V2PdPtGe2 (Pmc21)

This crystal was built from NbPtGe (Pnma) by replacing 50% of the Pt by Pd in an ordered pattern, then replacing Nb by V.

How was it computed?
The geometry is from PBEsol (our DFT code, 420 eV cutoff) under symmetry constraints. Single-point runs followed with r2SCAN (VASP). Values from the machine-learned potential MACE-MPA-0 follow a separate relaxation.

Computing times, on virtual CPUs of a shared AMD EPYC server
Method | k-points | One run
PBEsol (our DFT code) | 5×8×4 | 3.1 min on 1 CPU
r2SCAN (VASP) | 5×8×4 | not given
HSE06 (our DFT code) | 3×5×3 | 3.1 min on 4 CPUs
MACE-MPA-0 | n/a | under 1 s on 1 CPU
One run is the wall time to compute the 12-atom cell from scratch, at fixed geometry with those k-points, plus any analysis of its bands, orbitals and charges, which differs between methods.

Bulk V2PdPtGe2 was computed with parallel spins. At its relaxed geometry under PBEsol, the lower of two antiparallel starts ends about 20 meV per magnetic atom lower, so the moment, gap and stability given are not the ground state's.

What does the calculation predict?
Property | Method and value
Formation energy (eV/atom) | PBEsol gives −0.392, MACE-MPA-0 gives −0.372
Spin moment per atom (μB) | PBEsol gives 0.32, r2SCAN gives 0.49
Volume per atom (Å³) | PBEsol gives 14.49, MACE-MPA-0 gives 14.85
Bulk modulus (GPa) | MACE-MPA-0 gives 165

It has no band gap in PBEsol, and the states at the Fermi level are mainly V d. The hybrid HSE06 in our DFT code disagrees on the spin moment per atom, giving 0.68 μB. Local-orbital PBEsol in the program CP2K has no result, as it didn't converge within the allowed steps.

What is known of its stability?
At 0 K, MACE-MPA-0 finds no imaginary vibration in a supercell of 48 atoms.

Where are the atoms?
data_V2PdPtGe2
_symmetry_space_group_name_H-M 'Pmc21'
_symmetry_Int_Tables_number 26
_cell_length_a 3.904
_cell_length_b 7.405
_cell_length_c 6.014
_cell_angle_alpha 90
_cell_angle_beta 90
_cell_angle_gamma 90
loop_
_atom_site_label
_atom_site_fract_x
_atom_site_fract_y
_atom_site_fract_z
Ge1 0.5 0.1298 0.2689
Ge2 0 0.6332 0.232
V1 0.5 0.438 0.464
V2 0 0.0613 0.5354
Pd1 0.5 0.1883 0.8508
Pt1 0 0.3121 0.1488